Crystal record: TaWAl6 (P4/mmm)

TaWAl6 was built from TaMoAl6 (P4/mmm; itself made from NbMoAl6 by substitution) by replacing Mo by W.

PBEsol: plane-wave DFT (VASP), gave the structure
MACE-MPA-0: machine-learned potential, relaxed for itself

Computing times, on virtual CPUs of a shared server
Method | k-points | One run
PBEsol (VASP) | 10×10×5 | not given
rSCAN (GPAW) | 10×10×5 | 3 min on 4 CPUs
MACE-MPA-0 | n/a | under 1 s on 1 CPU
One run is the wall time to compute the 8-atom cell from scratch, at fixed geometry with those k-points, plus any analysis of its bands, orbitals and charges, which differs between methods.

The density of states is a broadened average over interpolated bands, and can be 20% or more from the value at the Fermi level itself.

The crystal is tetragonal (P4/mmm). Its primitive cell in extended XYZ format, in Å:
8
Lattice="3.8209 0 0 0 3.8209 0 0 0 8.3549" pbc="T T T"
Al 1.91 1.91 0
Al 0 0 4.177
Al 0 1.91 2.058
Al 1.91 0 6.296
Al 1.91 0 2.058
Al 0 1.91 6.296
W 0 0 0
Ta 1.91 1.91 4.177

At 0 K, PBEsol finds no imaginary vibration at the zone centre, though MACE-MPA-0 finds it unstable, with imaginary vibration in a supercell of 32 atoms (down to 55i cm⁻¹).

Property | PBEsol | MACE-MPA-0
Formation energy (eV/atom) | −0.216 | −0.267
Volume per atom (Å³) | 15.25 | 14.85
Bulk modulus (GPa) | n/a | 162
Density of states at E_F (states/eV per atom) | 0.43 | n/a
Highest phonon at Γ (cm⁻¹) | 370 | 375

It has no band gap in PBEsol. The force field EAM disagrees on the volume per atom, giving 16.77 Å³.